Crystal record: CaCd2Zn2Se5 (R3m)

CaCd2Zn2Se5 was built from MgCd2Zn2Te5 (R3m; itself made from CdTe by substitution) by replacing Mg by Ca, then replacing Te by Se.

Method
Our DFT code relaxed the cell in HSE06, with our DFT code's soft PAW datasets, plane waves to 420 eV, Gaussian smearing of 0.02 eV, and energies, forces and stresses corrected to twice the k-points along each axis by r2SCAN's change. A copy was also relaxed with r2SCAN (our DFT code) and the machine-learned potential PET-OMAD-S.

Computing times, on virtual CPUs of a shared AMD EPYC server
Method | k-points | One run
HSE06 (our DFT code) | 4×4×4 | 66 s on 4 CPUs
r2SCAN (our DFT code) | 8×8×8 | 2.2 min on 2 CPUs
LAK (VASP) | 8×8×8 | not given
MN15-L (VASP) | 8×8×8 | not given
RS-DDH (VASP) | 4×4×4 | not given
PET-OMAD-S | n/a | under 1 s on 1 CPU
One run is the wall time to compute the 10-atom cell from scratch, at fixed geometry with those k-points, plus any analysis of its bands, orbitals and charges, which differs between methods. One run of RS-DDH (VASP) leaves out the run for its permittivity. Semilocal runs correct the energies, forces and stresses of HSE06 (our DFT code) for a coarse k-mesh, and a single run's time leaves them out.

A machine-learned potential finds that this structure, once disturbed, distorts and gains at least 20 meV per atom. The HSE06 k-mesh is coarse, which can put its gap about 0.05 eV off.

Structure
Trigonal, R3m (No. 160, hexagonal axes), with a = 4.249 Å, c = 53.222 Å
Ca 3a (0, 0, 0.4007)
Zn 3a (0, 0, 0.9979), 3a (0, 0, 0.8024)
Cd 3a (0, 0, 0.1998), 3a (0, 0, 0.6011)
Se 3a (0, 0, 0.0442), 3a (0, 0, 0.4548), 3a (0, 0, 0.8485), 3a (0, 0, 0.2495), 3a (0, 0, 0.6510)

Properties
Band gap (eV): HSE06 gives 1.73, r2SCAN gives 1.26
Formation energy (eV/atom): HSE06 gives −0.988, r2SCAN gives −0.988, PET-OMAD-S gives −0.788
Volume per atom (Å³): HSE06 gives 27.74, r2SCAN gives 27.42, PET-OMAD-S gives 26.82
Harmonic-mean electron mass (m_e): r2SCAN gives 0.134

In HSE06 the gap is direct. Local-orbital LDA in the program CP2K disagrees on the band gap, giving 0.60 eV. OptB88-vdW in the program VASP disagrees on the band gap, giving 0.66 eV.

Stability
At 0 K, HSE06 finds no imaginary vibration at the zone centre, though PBEsol in our DFT code finds a vibration that is very soft or unstable.